Tetragonal Ti2VC2N from first principles

The starting structure is that of TiC (Fm-3m), with 1/3 of the C replaced by N and 1/3 of the Ti replaced by V in one ordered arrangement.

VASP relaxed the cell in PBEsol, with PBE PAW potentials (C, N, Ti_sv, V_sv), a 520 eV cutoff, Gaussian smearing of 0.1 eV. A copy was also relaxed with the machine-learned potential PET-MAD-S 1.6.

Computing times, on virtual CPUs of a shared server
Method | k-points | One run
PBEsol (VASP) | 13×13×13 | 3.6 min on 1 CPU
PET-MAD-S 1.6 | n/a | under 1 s on 1 CPU
One run is the wall time to compute the 6-atom cell from scratch, at fixed geometry with those k-points, plus any analysis of its bands, orbitals and charges, which differs between methods.

The density of states is a broadened average over interpolated bands, and can be 20% or more from the value at the Fermi level itself. The formation energy's elemental references include diamond-cubic C.

data_Ti2VC2N
_symmetry_space_group_name_H-M 'I4mm'
_symmetry_Int_Tables_number 107
_cell_length_a 2.968
_cell_length_b 2.968
_cell_length_c 12.688
_cell_angle_alpha 90
_cell_angle_beta 90
_cell_angle_gamma 90
loop_
_atom_site_label
_atom_site_fract_x
_atom_site_fract_y
_atom_site_fract_z
C1 0 0 0.1684
C2 0 0 0.8336
N1 0 0 0.4987
Ti1 0 0 0.0005
Ti2 0 0 0.6679
V1 0 0 0.3308

Property | PBEsol | PET-MAD-S 1.6
Formation energy (eV/atom) | −1.127 | −1.209
Volume per atom (Å³) | 9.31 | 9.60
Bulk modulus (GPa) | n/a | 250
Density of states at E_F (states/eV per atom) | 0.43 | n/a

It has no band gap in PBEsol, and the states at the Fermi level are mainly V d and Ti d.

At 0 K, PET-MAD-S 1.6 finds no imaginary vibration in a supercell of 24 atoms.